Relaxed structures: Lu2Pd2Pb

In Lu2Pd2Pb, every Pb atom was replaced by Si, Cd or Sn. Each began in the structure of Lu2Pd2Pb, and the atoms and the lattice relaxed within its symmetry.

Lu2Pd2Pb (P4/mbm), relaxed in r2SCAN+rVV10 (VASP):
{"group": "P4/mbm", "cell": {"a": 7.7, "c": 3.562}, "sites": [["Lu", "4h", 0.169, 0.669, 0.5], ["Pb", "2a", 0, 0, 0], ["Pd", "4g", 0.1267, 0.3733, 0]]}

Lu2Pd2Si (P4/mbm), relaxed in PBEsol (VASP):
{"group": "P4/mbm", "cell": {"a": 7.138, "c": 3.719}, "sites": [["Lu", "4h", 0.1736, 0.6736, 0.5], ["Pd", "4g", 0.1338, 0.3662, 0], ["Si", "2a", 0, 0, 0]]}

Lu2Pd2Cd (P4/mbm), relaxed in r2SCAN (VASP):
{"group": "P4/mbm", "cell": {"a": 7.616, "c": 3.605}, "sites": [["Cd", "2a", 0, 0, 0], ["Lu", "4h", 0.1695, 0.6695, 0.5], ["Pd", "4g", 0.1307, 0.3693, 0]]}

Lu2Pd2Cd (P4/mbm), relaxed in PBEsol (VASP):
{"group": "P4/mbm", "cell": {"a": 7.541, "c": 3.577}, "sites": [["Cd", "2a", 0, 0, 0], ["Lu", "4h", 0.1694, 0.6694, 0.5], ["Pd", "4g", 0.1304, 0.3696, 0]]}

Lu2Pd2Sn (P4/mbm), relaxed in PBEsol (VASP):
{"group": "P4/mbm", "cell": {"a": 7.521, "c": 3.595}, "sites": [["Lu", "4h", 0.1707, 0.6707, 0.5], ["Pd", "4g", 0.1287, 0.3713, 0], ["Sn", "2a", 0, 0, 0]]}

Lu2Pd2Sn (P4/mbm), relaxed in r2SCAN+rVV10 (VASP):
{"group": "P4/mbm", "cell": {"a": 7.568, "c": 3.597}, "sites": [["Lu", "4h", 0.1714, 0.6714, 0.5], ["Pd", "4g", 0.1283, 0.3717, 0], ["Sn", "2a", 0, 0, 0]]}

Lu2Pd2Sn (P4/mbm), held on the lattice of Lu2Pd2Pb, relaxed in r2SCAN (VASP):
{"group": "P4/mbm", "cell": {"a": 7.718, "c": 3.593}, "sites": [["Lu", "4h", 0.1705, 0.6705, 0.5], ["Pd", "4g", 0.1275, 0.3725, 0], ["Sn", "2a", 0, 0, 0]]}

Lu2Pd2Sn (P4/mbm), held on the lattice of Lu2Pd2Pb, relaxed in PBEsol (VASP):
{"group": "P4/mbm", "cell": {"a": 7.669, "c": 3.547}, "sites": [["Lu", "4h", 0.1704, 0.6704, 0.5], ["Pd", "4g", 0.1274, 0.3726, 0], ["Sn", "2a", 0, 0, 0]]}
